Orthorhombic HfTiGe2Si2 from first principles

The starting structure is that of TiSi2 (Fddd), with 1/2 of the Si replaced by Ge and 1/2 of the Ti replaced by Hf in one ordered arrangement.

The geometry is from PBE (Quantum ESPRESSO, 80 Ry cutoff) under symmetry constraints. Values from the machine-learned potential PET-MAD-S 1.6 follow a separate relaxation.

Computing times, on virtual CPUs of a shared server
Method | k-points | One run
PBE (Quantum ESPRESSO) | 10×10×10 | 5.3 min on 8 CPUs
r2SCAN (VASP) | 10×10×10 | not given
PET-MAD-S 1.6 | n/a | under 1 s on 1 CPU
One run is the wall time to compute the 6-atom cell from scratch, at fixed geometry with those k-points, plus any analysis of its bands, orbitals and charges, which differs between methods.

The density of states is a broadened average over interpolated bands, and can be 20% or more from the value at the Fermi level itself.

The crystal is orthorhombic, F222 (No. 22), with a = 5.058 Å, b = 8.663 Å, c = 8.876 Å. Its sites are Si 8f (0, 0.160, 0); Ti 4b (0, 0, 1/2); Ge 8i (1/4, 0.087, 1/4); Hf 4d (1/4, 1/4, 3/4).

Method | Formation energy (eV/atom) | Bulk modulus (GPa) | Density of states within 0.4 eV of E_F (states/eV per atom) | Shear modulus (GPa)
PBE | −0.441 | n/a | 0.35 | n/a
PET-MAD-S 1.6 | −0.419 | 117 | n/a | 84

At 0 K, local-orbital PBE in the program CP2K finds no imaginary vibration at the zone centre.